Relaxed structures: Rb2CdNiF6

In Rb2CdNiF6, one Ni atom in 4 was replaced by Fe, Cu or In. All runs used one cell of 40 atoms, in which the atoms and the lattice relaxed.

Rb2CdNiF6 (Fm-3m), spin-polarized, not the ground state, relaxed in r2SCAN:
{"group": "Fm-3m", "cell": {"a": 8.463}, "sites": [["Cd", "4a", 0, 0, 0], ["F", "24e", 0, 0, 0.2623], ["Ni", "4b", 0, 0, 0.5], ["Rb", "8c", 0.25, 0.25, 0.25]]}

Rb2CdNiF6 (Fm-3m), spin-polarized, not the ground state, relaxed in r2SCAN+rVV10:
{"group": "Fm-3m", "cell": {"a": 8.418}, "sites": [["Cd", "4a", 0, 0, 0], ["F", "24e", 0, 0, 0.2622], ["Ni", "4b", 0, 0, 0.5], ["Rb", "8c", 0.25, 0.25, 0.25]]}

Fe substituting for Ni in Rb2CdNiF6 (Fm-3m), 1 in 4, spin-polarized, not the ground state, relaxed in r2SCAN:
{"group": "Pm-3m", "cell": {"a": 8.491}, "sites": [["Cd", "1a", 0, 0, 0], ["Cd", "3c", 0, 0.5, 0.5], ["F", "6e", 0, 0, 0.2619], ["F", "6f", 0.2603, 0.5, 0.5], ["F", "12h", 0, 0.2379, 0.5], ["Fe", "1b", 0.5, 0.5, 0.5], ["Ni", "3d", 0, 0, 0.5], ["Rb", "8g", 0.2479, 0.2479, 0.2479]]}

Fe substituting for Ni in Rb2CdNiF6 (Fm-3m), 1 in 4, spin-polarized, not the ground state, relaxed in PBEsol:
{"group": "Pm-3m", "cell": {"a": 8.47}, "sites": [["Cd", "1a", 0, 0, 0], ["Cd", "3c", 0, 0.5, 0.5], ["F", "6e", 0, 0, 0.2618], ["F", "6f", 0.2629, 0.5, 0.5], ["F", "12h", 0, 0.2385, 0.5], ["Fe", "1b", 0.5, 0.5, 0.5], ["Ni", "3d", 0, 0, 0.5], ["Rb", "8g", 0.2467, 0.2467, 0.2467]]}

Fe substituting for Ni in Rb2CdNiF6 (Fm-3m), 1 in 4, spin-polarized, not the ground state, relaxed in r2SCAN+rVV10:
{"group": "Pm-3m", "cell": {"a": 8.445}, "sites": [["Cd", "1a", 0, 0, 0], ["Cd", "3c", 0, 0.5, 0.5], ["F", "6e", 0, 0, 0.2619], ["F", "6f", 0.2602, 0.5, 0.5], ["F", "12h", 0, 0.2379, 0.5], ["Fe", "1b", 0.5, 0.5, 0.5], ["Ni", "3d", 0, 0, 0.5], ["Rb", "8g", 0.248, 0.248, 0.248]]}

Cu substituting for Ni in Rb2CdNiF6 (Fm-3m), 1 in 4, spin-polarized, not the ground state, relaxed in r2SCAN:
{"group": "Pm-3m", "cell": {"a": 8.468}, "sites": [["Cd", "1a", 0, 0, 0], ["Cd", "3c", 0, 0.5, 0.5], ["Cu", "1b", 0.5, 0.5, 0.5], ["F", "6e", 0, 0, 0.2622], ["F", "6f", 0.2611, 0.5, 0.5], ["F", "12h", 0, 0.2376, 0.5], ["Ni", "3d", 0, 0, 0.5], ["Rb", "8g", 0.2498, 0.2498, 0.2498]]}

Cu substituting for Ni in Rb2CdNiF6 (Fm-3m), 1 in 4, spin-polarized, not the ground state, relaxed in PBEsol (doubtful):
{"group": "Pm-3m", "cell": {"a": 8.446}, "sites": [["Cd", "1a", 0, 0, 0], ["Cd", "3c", 0, 0.5, 0.5], ["Cu", "1b", 0.5, 0.5, 0.5], ["F", "6e", 0, 0, 0.2624], ["F", "6f", 0.2595, 0.5, 0.5], ["F", "12h", 0, 0.2367, 0.5], ["Ni", "3d", 0, 0, 0.5], ["Rb", "8g", 0.2498, 0.2498, 0.2498]]}

Cu substituting for Ni in Rb2CdNiF6 (Fm-3m), 1 in 4, spin-polarized, not the ground state, relaxed in r2SCAN+rVV10:
{"group": "Pm-3m", "cell": {"a": 8.423}, "sites": [["Cd", "1a", 0, 0, 0], ["Cd", "3c", 0, 0.5, 0.5], ["Cu", "1b", 0.5, 0.5, 0.5], ["F", "6e", 0, 0, 0.2622], ["F", "6f", 0.2611, 0.5, 0.5], ["F", "12h", 0, 0.2377, 0.5], ["Ni", "3d", 0, 0, 0.5], ["Rb", "8g", 0.2498, 0.2498, 0.2498]]}

In substituting for Ni in Rb2CdNiF6 (Fm-3m), 1 in 4, spin-polarized, not the ground state, relaxed in r2SCAN:
{"group": "Pm-3m", "cell": {"a": 8.583}, "sites": [["Cd", "1a", 0, 0, 0], ["Cd", "3c", 0, 0.5, 0.5], ["F", "6e", 0, 0, 0.2609], ["F", "6f", 0.2568, 0.5, 0.5], ["F", "12h", 0, 0.2377, 0.5], ["In", "1b", 0.5, 0.5, 0.5], ["Ni", "3d", 0, 0, 0.5], ["Rb", "8g", 0.2417, 0.2417, 0.2417]]}

In substituting for Ni in Rb2CdNiF6 (Fm-3m), 1 in 4, spin-polarized, not the ground state, relaxed in PBEsol:
{"group": "Pm-3m", "cell": {"a": 8.564}, "sites": [["Cd", "1a", 0, 0, 0], ["Cd", "3c", 0, 0.5, 0.5], ["F", "6e", 0, 0, 0.2602], ["F", "6f", 0.2591, 0.5, 0.5], ["F", "12h", 0, 0.2403, 0.5], ["In", "1b", 0.5, 0.5, 0.5], ["Ni", "3d", 0, 0, 0.5], ["Rb", "8g", 0.2402, 0.2402, 0.2402]]}

In substituting for Ni in Rb2CdNiF6 (Fm-3m), 1 in 4, spin-polarized, not the ground state, relaxed in r2SCAN+rVV10:
{"group": "Pm-3m", "cell": {"a": 8.538}, "sites": [["Cd", "1a", 0, 0, 0], ["Cd", "3c", 0, 0.5, 0.5], ["F", "6e", 0, 0, 0.2609], ["F", "6f", 0.2564, 0.5, 0.5], ["F", "12h", 0, 0.2377, 0.5], ["In", "1b", 0.5, 0.5, 0.5], ["Ni", "3d", 0, 0, 0.5], ["Rb", "8g", 0.242, 0.242, 0.242]]}
